Relaxed structures: Ga4As3N

One point defect at a time was put into Ga4As3N: Ga vacancy; As-on-Ga antisite. The perfect cell has 32 atoms. Its lattice was held, and the atoms relaxed.

A neutral Ga vacancy in Ga4As3N (P-43m), 32-atom cell, relaxed in PBE (Quantum ESPRESSO):
{"group": "R3m", "cell": {"a": 15.419, "c": 9.442}, "sites": [["As", "9b", 0.0727, 0.1454, 0.911], ["As", "9b", 0.168, 0.084, 0.5868], ["As", "18c", 0.0854, 0.4161, 0.9147], ["Ga", "9b", 0.0003, 0.5002, 0.0277], ["Ga", "9b", 0.0945, 0.189, 0.6586], ["Ga", "9b", 0.1436, 0.0718, 0.3279], ["Ga", "18c", 0.0986, 0.4134, 0.6522], ["N", "3a", 0, 0, 0.2905], ["N", "9b", 0.1673, 0.3347, 0.5814]]}

A neutral As-on-Ga antisite in Ga4As3N (P-43m), 32-atom cell, relaxed in PBE (Quantum ESPRESSO):
{"group": "R3m", "cell": {"a": 15.419, "c": 9.442}, "sites": [["As", "3a", 0, 0, 0.9938], ["As", "9b", 0.0854, 0.1708, 0.9034], ["As", "9b", 0.1688, 0.0844, 0.5906], ["As", "18c", 0.086, 0.4168, 0.9179], ["Ga", "9b", 0.0008, 0.5004, 0.0258], ["Ga", "9b", 0.094, 0.188, 0.6474], ["Ga", "9b", 0.1449, 0.0725, 0.3354], ["Ga", "18c", 0.0937, 0.4067, 0.6581], ["N", "3a", 0, 0, 0.3037], ["N", "9b", 0.1671, 0.3343, 0.5797]]}
